Relaxed structures: Si2GeSn

One point defect at a time was put into Si2GeSn: Si-on-Ge antisite; Sn-on-Ge antisite. The perfect cell has 36 atoms. Its lattice was held, and the atoms relaxed.

A neutral Si-on-Ge antisite in Si2GeSn (P3m1), 36-atom cell, relaxed in PBEsol:
{"group": "R3m", "cell": {"a": 12.186, "c": 20.193}, "sites": [["Ge", "3a", 0, 0, 0.3125], ["Ge", "3a", 0, 0, 0.6457], ["Ge", "18c", 0.0001, 0.3329, 0.979], ["Si", "3a", 0, 0, 0.1931], ["Si", "3a", 0, 0, 0.5262], ["Si", "3a", 0, 0, 0.8618], ["Si", "3a", 0, 0, 0.9791], ["Si", "9b", 0.2187, 0.1093, 0.0157], ["Si", "9b", 0.222, 0.111, 0.6832], ["Si", "9b", 0.2222, 0.1111, 0.3497], ["Si", "18c", 0.0003, 0.3335, 0.8594], ["Sn", "9b", 0.2215, 0.1108, 0.8122], ["Sn", "9b", 0.2217, 0.1108, 0.1446], ["Sn", "9b", 0.2222, 0.1111, 0.4784]]}

A neutral Sn-on-Ge antisite in Si2GeSn (P3m1), 36-atom cell, relaxed in PBEsol:
{"group": "R3m", "cell": {"a": 12.186, "c": 20.193}, "sites": [["Ge", "3a", 0, 0, 0.312], ["Ge", "3a", 0, 0, 0.6456], ["Ge", "18c", 0.0019, 0.3337, 0.3125], ["Si", "3a", 0, 0, 0.1921], ["Si", "3a", 0, 0, 0.526], ["Si", "3a", 0, 0, 0.8526], ["Si", "9b", 0.2164, 0.4328, 0.6854], ["Si", "9b", 0.2217, 0.4434, 0.3487], ["Si", "9b", 0.2222, 0.4444, 0.0164], ["Si", "18c", 0.0002, 0.3344, 0.1934], ["Sn", "3a", 0, 0, 0.9792], ["Sn", "9b", 0.2211, 0.4422, 0.4767], ["Sn", "9b", 0.2212, 0.4425, 0.8133], ["Sn", "9b", 0.2221, 0.4442, 0.1451]]}
